Relaxed structures: PbO2

One point defect at a time was put into PbO2: Pb vacancy; O interstitial; H interstitial. The perfect cell has 24 atoms. Its lattice was held, and the atoms relaxed.

A neutral Pb vacancy in PbO2 (Pbcn), 24-atom cell, spin-polarized, relaxed in PBEsol:
23
Lattice="-5.066 0 -5.4783 5.066 0 -5.4783 5.066 -5.931 0" pbc="T T T"
O 6.073 -5.615 -8.64
O 1.267 -2.42 -8.576
O 3.902 -3.526 -7.798
O -1.482 -0.631 -7.827
Pb -0.02 -1.889 -6.871
Pb 2.533 -4.852 -6.848
Pb 5.087 -1.889 -6.825
O 1.164 -3.526 -5.898
O 6.249 -3.511 -5.858
O -3.584 -0.631 -5.869
O 1.194 -0.454 -5.91
O 9.125 -5.615 -5.056
O -1.211 -2.396 -5.054
O 3.799 -2.42 -5.12
O 3.676 -5.325 -5.043
Pb 2.455 -0.994 -4.262
Pb 0 -3.967 -4.109
Pb 5.066 -3.978 -4.109
Pb -2.455 -0.994 -3.955
O 6.456 -5.325 -3.175
O 1.211 -2.396 -3.164
O 3.883 -3.511 -2.359
O -1.194 -0.454 -2.308

A neutral O interstitial in PbO2 (Pbcn), 24-atom cell, relaxed in PBEsol:
25
Lattice="-5.066 0 -5.4783 5.066 0 -5.4783 5.066 -5.931 0" pbc="T T T"
O 1.179 -2.328 -8.716
O 5.45 -5.527 -8.395
O 3.695 -3.329 -7.869
O -1.689 -0.711 -7.699
Pb 0.028 -1.76 -6.982
Pb 2.467 -4.787 -6.854
Pb 7.745 -4.757 -6.793
Pb 5.064 -1.824 -6.833
O 6.215 -3.496 -5.957
O 1.106 -3.437 -5.883
O 1.39 -0.499 -5.942
O -3.794 -0.441 -5.79
O -1.305 -2.413 -5.312
O 3.777 -5.382 -5.199
O 8.801 -5.391 -5.094
O 3.831 -2.41 -5.129
Pb 5.065 -4.008 -4.181
Pb -0.185 -3.848 -4.164
Pb -2.442 -1.067 -4.162
Pb 2.484 -1.071 -4.144
O 1.733 -5.151 -3.252
O 6.433 -5.298 -3.204
O 1.066 -2.364 -3.192
O 3.927 -3.442 -2.434
O -1.248 -0.472 -2.409

A neutral H interstitial in PbO2 (Pbcn), 24-atom cell, relaxed in PBEsol:
25
Lattice="-5.066 0 -5.4783 5.066 0 -5.4783 5.066 -5.931 0" pbc="T T T"
O 6.331 -5.44 -8.674
O 1.034 -2.481 -8.644
O 3.844 -3.524 -7.904
O -1.405 -0.534 -7.904
Pb 7.466 -4.98 -6.882
Pb 2.461 -4.872 -6.893
Pb -0.136 -1.94 -6.895
Pb 4.943 -1.926 -6.829
O 1.033 -3.59 -5.957
O 6.151 -3.566 -5.909
O -3.765 -0.628 -5.943
O 1.234 -0.61 -5.899
O 8.771 -5.456 -5.232
O 3.617 -5.443 -5.143
O -1.212 -2.452 -5.083
O 3.724 -2.484 -5.131
Pb -0.081 -4.119 -4.175
Pb 4.935 -4.095 -4.153
Pb -2.637 -1.156 -4.157
Pb 2.497 -0.992 -4.199
O 6.335 -5.402 -3.182
O 1.301 -2.493 -3.129
H 2.185 -2.94 -2.805
O 3.579 -3.494 -2.441
O -1.412 -0.597 -2.426
